Computed properties of CoCu2O3 (Cmmm)

CoCu2O3 was built from SrCu2O3 (Pmmn) by replacing Sr by Ba, then replacing Ba by Co.

Structure relaxed by PBEsol in the program VASP. Also run on that structure: r2SCAN (GPAW). Relaxed separately: the machine-learned potential MACE-MPA-0.

Computing times, on virtual CPUs of a shared Intel Xeon server
Method | k-points | One run
PBEsol (VASP) | 9×9×9 | not given
r2SCAN (GPAW) | 9×9×9 | 8.7 min on 8 CPUs
HSE06 (VASP) | 5×5×5 | not given
MACE-MPA-0 | n/a | under 1 s on 1 CPU
One run is the wall time to compute the 6-atom cell from scratch, at fixed geometry with those k-points, plus any analysis of its bands, orbitals and charges, which differs between methods.

The cell's proportions changed by 38% as it relaxed. A machine-learned potential finds that this structure, once disturbed, distorts and gains at least 131 meV per atom. PBEsol often misses the gap of magnetic compounds like this one. The density of states is a broadened average over interpolated bands, and can be 20% or more from the value at the Fermi level itself. Bulk CoCu2O3 was computed with parallel spins. At its relaxed geometry under PBEsol, the lower of two antiparallel starts ends about 75 meV per magnetic atom lower, so the moment, gap and stability given are not the ground state's.

Property | Method and value
Formation energy (eV/atom) | PBEsol gives −0.434
Spin moment per atom (μB) | PBEsol gives 0.49, r2SCAN gives 0.43
Volume per atom (Å³) | PBEsol gives 9.75, MACE-MPA-0 gives 10.30
Density of states at E_F (states/eV per atom) | PBEsol gives 0.61, r2SCAN gives 0.40

It has no band gap in PBEsol, and the states at the Fermi level are mainly Co d, Cu d and O p. PBEsol+DMFT in the program w2dynamics has no result, as it moved more charge than its fixed density allows.

At 0 K, MACE-MPA-0 finds it unstable, with imaginary vibration at the zone centre (down to 264i cm⁻¹).

The crystal is orthorhombic, Cmmm (No. 65), with a = 3.915 Å, b = 10.832 Å, c = 2.758 Å. Its sites are O 2c (0, 1/2, 1/2), 4j (0, 0.1472, 1/2); Cu 4j (0, 0.3289, 1/2); Co 2a (0, 0, 0).